Relaxed structures: Hf3ZrO8

In Hf3ZrO8, every Zr atom was replaced by Ti or Sn. Each began in the structure of Hf3ZrO8, and the atoms and the lattice relaxed within its symmetry.

Hf3ZrO8 (I-42m), relaxed in PBE (CP2K):
{"group": "I-42m", "cell": {"a": 5.066, "c": 10.449}, "sites": [["Hf", "2b", 0, 0, 0.5], ["Hf", "4d", 0, 0.5, 0.25], ["O", "8i", 0.2465, 0.2465, 0.4023], ["O", "8i", 0.2477, 0.2477, 0.1538], ["Zr", "2a", 0, 0, 0]]}

Hf3TiO8 (I-42m), relaxed in PBE (CP2K):
{"group": "I-42m", "cell": {"a": 5.011, "c": 10.428}, "sites": [["Hf", "2b", 0, 0, 0.5], ["Hf", "4d", 0, 0.5, 0.25], ["O", "8i", 0.2087, 0.2087, 0.6583], ["O", "8i", 0.226, 0.226, 0.9088], ["Ti", "2a", 0, 0, 0]]}

Hf3SnO8 (I-42m), relaxed in PBEsol (VASP):
{"group": "I-42m", "cell": {"a": 5.042, "c": 10.385}, "sites": [["Hf", "2b", 0, 0, 0.5], ["Hf", "4d", 0, 0.5, 0.25], ["O", "8i", 0.2208, 0.2208, 0.6542], ["O", "8i", 0.2385, 0.2385, 0.9013], ["Sn", "2a", 0, 0, 0]]}

Hf3SnO8 (I-42m), relaxed in PBE (CP2K):
{"group": "I-42m", "cell": {"a": 5.076, "c": 10.553}, "sites": [["Hf", "2b", 0, 0, 0.5], ["Hf", "4d", 0, 0.5, 0.25], ["O", "8i", 0.2201, 0.2201, 0.6579], ["O", "8i", 0.2404, 0.2404, 0.9039], ["Sn", "2a", 0, 0, 0]]}
